Crystal record: Y4AlSb5 (I4/m)

Y4AlSb5 was modelled from Y4ScSb5 (I4/m) by replacing Sc by Al.

r2SCAN: meta-GGA DFT (VASP), gave the structure
PBEsol: plane-wave DFT (VASP), relaxed for itself
MACE-MPA-0: machine-learned potential, relaxed for itself

Computing times, on virtual CPUs of a shared Intel Xeon server
Method | k-points | One run
r2SCAN (VASP) | 7×7×7 | 2.8 min on 12 CPUs
PBEsol (VASP) | 7×7×7 | 1.9 min on 6 CPUs
mBEEF (VASP) | 7×7×7 | 15 min on 2 CPUs
MACE-MPA-0 | n/a | under 1 s on 1 CPU
One run is the wall time to compute the 10-atom cell from scratch, at fixed geometry with those k-points, plus any analysis of its bands, orbitals and charges, which differs between methods.

The density of states is a broadened average over interpolated bands, and can be 20% or more from the value at the Fermi level itself.

The crystal is tetragonal (I4/m). Its primitive cell in POSCAR format:
Y4AlSb5
1.0
-4.8464 4.8464 3.0857
4.8464 -4.8464 3.0857
4.8464 4.8464 -3.0857
Al Y Sb
1 4 5
Direct
0 0 0
0.1984 0.4069 0.6052
0.8016 0.5931 0.3948
0.5931 0.1984 0.7915
0.4069 0.8016 0.2085
0.5 0.5 0
0.0964 0.7155 0.8119
0.9036 0.2845 0.1881
0.2845 0.0964 0.3809
0.7155 0.9036 0.6191

Formation energy (eV/atom): r2SCAN gives −1.010, PBEsol gives −0.844, MACE-MPA-0 gives −0.812
Volume per atom (Å³): r2SCAN gives 28.99, PBEsol gives 27.85, MACE-MPA-0 gives 29.31
Bulk modulus (GPa): MACE-MPA-0 gives 49
Density of states at E_F (states/eV per atom): r2SCAN gives 0.26, PBEsol gives 0.34

It has no band gap in r2SCAN, and the states at the Fermi level are mainly Y d and Sb p.

At 0 K, MACE-MPA-0 finds it unstable, with imaginary vibration at the zone centre (down to 152i cm⁻¹).